Relaxed structures: GeSi7C2

In GeSi7C2, a fraction x of the Ge atoms was replaced by Sn. Every composition used one cell of 20 atoms with 2 of these sites, and the atoms and the lattice relaxed.

GeSi7C2 (Cm), relaxed in r2SCAN (VASP):
{"group": "Cm", "cell": {"a": 6.189, "b": 3.574, "c": 14.97, "beta": 97.9}, "sites": [["C", "2a", 0.1949, 0.5, 0.0853], ["C", "2a", 0.303, 0, 0.9093], ["Ge", "2a", 0.1501, 0.5, 0.9506], ["Si", "2a", 0, 0.5, 0.4994], ["Si", "2a", 0.0408, 0, 0.1226], ["Si", "2a", 0.0935, 0, 0.2804], ["Si", "2a", 0.2604, 0, 0.7812], ["Si", "2a", 0.3539, 0.5, 0.5611], ["Si", "2a", 0.4061, 0.5, 0.7182], ["Si", "2a", 0.4473, 0, 0.3419]]}

GeSi7C2 (Cm), relaxed in PBEsol (GPAW):
{"group": "Cm", "cell": {"a": 6.154, "b": 3.547, "c": 15.059, "beta": 97.89}, "sites": [["C", "2a", 0.1951, 0.5, 0.0853], ["C", "2a", 0.3034, 0, 0.9105], ["Ge", "2a", 0.1503, 0.5, 0.9511], ["Si", "2a", 0.0406, 0, 0.1212], ["Si", "2a", 0.0929, 0, 0.2783], ["Si", "2a", 0.2611, 0, 0.7833], ["Si", "2a", 0.3539, 0.5, 0.5622], ["Si", "2a", 0.4061, 0.5, 0.7181], ["Si", "2a", 0.4472, 0, 0.3418], ["Si", "2a", 0.4995, 0, 0.4983]]}

SnGeSi14C4 (Pm), relaxed in PBEsol (GPAW):
{"group": "Pm", "cell": {"a": 6.23, "b": 3.586, "c": 15.115, "beta": 97.97}, "sites": [["C", "1a", 0.3205, 0, 0.9042], ["C", "1a", 0.6933, 0, 0.0855], ["C", "1b", 0.1984, 0.5, 0.0941], ["C", "1b", 0.7847, 0.5, 0.9079], ["Ge", "1a", 0.6474, 0, 0.9507], ["Si", "1a", 0.0414, 0, 0.1266], ["Si", "1a", 0.0917, 0, 0.2833], ["Si", "1a", 0.2659, 0, 0.7777], ["Si", "1a", 0.4483, 0, 0.3406], ["Si", "1a", 0.5034, 0, 0.497], ["Si", "1a", 0.8538, 0, 0.5641], ["Si", "1a", 0.9072, 0, 0.7206], ["Si", "1b", 0.3535, 0.5, 0.5569], ["Si", "1b", 0.4048, 0.5, 0.7119], ["Si", "1b", 0.5421, 0.5, 0.1236], ["Si", "1b", 0.5963, 0.5, 0.2799], ["Si", "1b", 0.7533, 0.5, 0.7811], ["Si", "1b", 0.9463, 0.5, 0.3449], ["Si", "1b", 0.9973, 0.5, 0.501], ["Sn", "1b", 0.1504, 0.5, 0.9482]]}

SnSi7C2 (Cm), relaxed in r2SCAN (VASP):
{"group": "Cm", "cell": {"a": 6.313, "b": 3.645, "c": 15.176, "beta": 97.96}, "sites": [["C", "2a", 0.2001, 0.5, 0.1002], ["C", "2a", 0.3017, 0, 0.9051], ["Si", "2a", 0.0519, 0.5, 0.6557], ["Si", "2a", 0.0954, 0, 0.2861], ["Si", "2a", 0.1472, 0, 0.4416], ["Si", "2a", 0.2421, 0.5, 0.2262], ["Si", "2a", 0.4045, 0.5, 0.7136], ["Si", "2a", 0.4564, 0.5, 0.8693], ["Si", "2a", 0.4999, 0, 0.4998], ["Sn", "2a", 0.3508, 0, 0.0523]]}

SnSi7C2 (Cm), relaxed in PBEsol (GPAW):
{"group": "Cm", "cell": {"a": 6.292, "b": 3.629, "c": 15.208, "beta": 97.94}, "sites": [["C", "2a", 0.1981, 0.5, 0.0947], ["C", "2a", 0.3003, 0, 0.901], ["Si", "2a", 0.0432, 0, 0.1294], ["Si", "2a", 0.095, 0, 0.2849], ["Si", "2a", 0.2583, 0, 0.7752], ["Si", "2a", 0.3529, 0.5, 0.5589], ["Si", "2a", 0.4049, 0.5, 0.714], ["Si", "2a", 0.4479, 0, 0.344], ["Si", "2a", 0.4999, 0, 0.4995], ["Sn", "2a", 0.1494, 0.5, 0.9484]]}
